Crystal record: Ba2N2H (C2/c)

The starting structure is a calculated one from the Alexandria database (agm005874074).

Structure relaxed by r2SCAN in a DFT program. Relaxed separately: the hybrid HSE06, PBEsol and the machine-learned potential SevenNet-0.

Computing times, on virtual CPUs of a shared AMD EPYC server
Method | k-points | One run
r2SCAN | 9×9×5 | 1.9 min on 1 CPU
PBEsol | 9×9×5 | 72 s on 1 CPU
r2SCAN+SOC | 9×9×5 | 2.8 min on 2 CPUs
HSE06 | 9×9×5 | 59 s on 8 CPUs
SevenNet-0 | n/a | under 1 s on 1 CPU
One run is the wall time to compute the 10-atom cell from scratch, at fixed geometry with those k-points, plus any analysis of its bands, orbitals and charges, which differs between methods.

HSE06 tends to make a metal's bands too wide and its moments too large, so a GGA is often nearer to measurement. The density of states is a broadened average over interpolated bands, and can be 20% or more from the value at the Fermi level itself.

data_Ba2N2H
_symmetry_space_group_name_H-M 'C2/c'
_symmetry_Int_Tables_number 15
_cell_length_a 14.179
_cell_length_b 4.25
_cell_length_c 7.099
_cell_angle_alpha 90
_cell_angle_beta 103.31
_cell_angle_gamma 90
loop_
_atom_site_label
_atom_site_fract_x
_atom_site_fract_y
_atom_site_fract_z
H1 0 0.7256 0.25
N1 0.2228 0.645 0.0246
Ba1 0.1323 0.204 0.1453

Property | r2SCAN | HSE06 | PBEsol | SevenNet-0
Formation energy (eV/atom) | −0.679 | −0.515 | −0.661 | −0.586
Volume per atom (Å³) | 20.81 | 20.80 | 19.85 | 21.89
Bulk modulus (GPa) | n/a | 32 | 34 | 35
Density of states at E_F (states/eV per atom) | 0.39 | 0.14 | 0.41 | n/a
Shear modulus (GPa) | n/a | 19 | 17 | 12
Debye temperature from elasticity (K) | n/a | 237 | 224 | 196
Highest phonon at Γ (cm⁻¹) | 1309 | 1351 | 1333 | 1329

It has no band gap in r2SCAN, and the states at the Fermi level are mainly N p and Ba d. It has none in HSE06 either.

At 0 K, r2SCAN finds no imaginary vibration at the zone centre.